InBiSc2Te6 (Pm)

This crystal was built from BiSbTe3 (R3m; itself made from Sb2Te3 by substitution) by replacing Sb by Sc, then replacing 50% of the Bi by In in an ordered pattern.

Method
We optimised the atoms and lattice with plane-wave PBE+D3(BJ) in our DFT code, keeping the symmetry. We then ran the hybrid HSE06 (VASP) on the result. For comparison we relaxed it with the machine-learned potential PET-MAD-S 1.6+D3(BJ).

Computing times, on virtual CPUs of a shared Intel Xeon (Granite Rapids) server
Method | k-points | One run
PBE+D3(BJ) (our DFT code) | 6×4×3 | 4 min on 1 CPU
r2SCAN+rVV10 (VASP) | 6×4×3 | not given
HSE06 (VASP) | 4×2×2 | not given
PET-MAD-S 1.6+D3(BJ) | n/a | under 1 s on 1 CPU
One run is the wall time to compute the 10-atom cell from scratch, at fixed geometry with those k-points, plus any analysis of its bands, orbitals and charges, which differs between methods.

Spin-orbit coupling is left out of the properties listed below, though the crystal holds Bi and Te.

Structure
The crystal is monoclinic (Pm). Its primitive cell in fractional coordinates:
a, b, c = 4.186, 7.196, 10.348 Å; α, β, γ = 76.63°, 90°, 90°
Sc 0 0.6032 0.1907
Sc 0.5 0.0997 0.2009
Te 0.5 0.292 0.6393
Te 0 0.785 0.6327
Te 0.5 0.7131 0.3462
Te 0 0.2211 0.3505
Te 0 0.005 0.0207
Te 0.5 0.4825 0.0155
In 0 0.3985 0.8
Bi 0.5 0.8998 0.8035

Sc has 6 Te at 2.84 to 3.02 Å; In has 6 Te at 2.89 to 3.22 Å; Bi has 6 Te at 2.94 to 3.29 Å.

Stability
At 0 K, PBE+D3(BJ) finds no imaginary vibration at the zone centre.

Properties
Property | PBE+D3(BJ) | HSE06 | PET-MAD-S 1.6+D3(BJ)
Band gap (eV) | 0.00 | 0.32 | n/a
Formation energy (eV/atom) | −0.698 | n/a | −0.874
Volume per atom (Å³) | 30.33 | n/a | 31.10
Bulk modulus (GPa) | 35 | n/a | 34

It has no band gap in PBE+D3(BJ).